Tetragonal CaZn2SnSi from first principles

CaZn2SnSi was modelled from CaZn2AlSi (I-4m2) by replacing Al by Sn.

How was it computed?
Structure relaxed by r2SCAN in our DFT code. Relaxed separately: the hybrid HSE06 (our DFT code).

Computing times, on virtual CPUs of a shared AMD EPYC server
Method | k-points | One run
r2SCAN (our DFT code) | 9×9×9 | 56 s on 1 CPU
r2SCAN+SOC (our DFT code) | 9×9×9 | 2.6 min on 16 CPUs
HSE06 (our DFT code) | 7×7×7 | 43 s on 4 CPUs
One run is the wall time to compute the 5-atom cell from scratch, at fixed geometry with those k-points, plus any analysis of its bands, orbitals and charges, which differs between methods.

The plasma energy is the unscreened one, from the bands' slopes on the Fermi surface, which was sampled on a fine grid of its own, and not on the k-mesh. It is not the plasmon's energy, which is shifted by transitions between bands. Among metals that have been measured, Drude fits to optical data mostly come within 10% of such values for simple and noble metals. They are up to about 40% lower for transition metals and their compounds, and lower still for strongly correlated ones. The mean over directions is a root mean square, and can be far from the value in any one direction: here the values in the basal plane and along c differ by a factor of up to 3.4. The product ρλ of resistivity and mean free path follows from the Fermi surface alone, which was sampled on a fine grid of its own, and not on the k-mesh. It assumes one mean free path λ for all electrons, and gives neither ρ nor λ by itself. The smaller it is, the less resistivity a thin film's or wire's surfaces add. As a guide to real films it is rough: among metals that have been measured, fits to resistivity against thickness match it for some, and are larger for most, at times tenfold. The mean over directions is a harmonic one, and can be far from the value in any one direction: here the values in the basal plane and along c differ by a factor of up to 9.4. HSE06 tends to make a metal's bands too wide and its moments too large, so a GGA is often nearer to measurement.

What does the calculation predict?
Property | Method and value
Formation energy (eV/atom) | r2SCAN gives −0.202, HSE06 gives −0.167
Volume per atom (Å³) | r2SCAN gives 20.66, HSE06 gives 21.10
Drude plasma energy (mean over directions), in eV | r2SCAN gives 5.37
Resistivity times mean free path, ρλ (mean over directions), in 10⁻¹⁶ Ω m² | r2SCAN gives 19.3

It has no band gap in r2SCAN. It has none in HSE06 either. GAM in the program VASP disagrees on the formation energy, giving 0.141 eV/atom.

What is known of its stability?
At 0 K, PBEsol in our DFT code finds it unstable against strain.

Where are the atoms?
The crystal is tetragonal, I-4m2 (No. 119), with a = 4.312 Å, c = 11.110 Å. Its sites are Sn 2d (1/2, 0, 1/4); Si 2c (0, 1/2, 1/4); Ca 2a (0, 0, 0); Zn 4e (0, 0, 0.3925).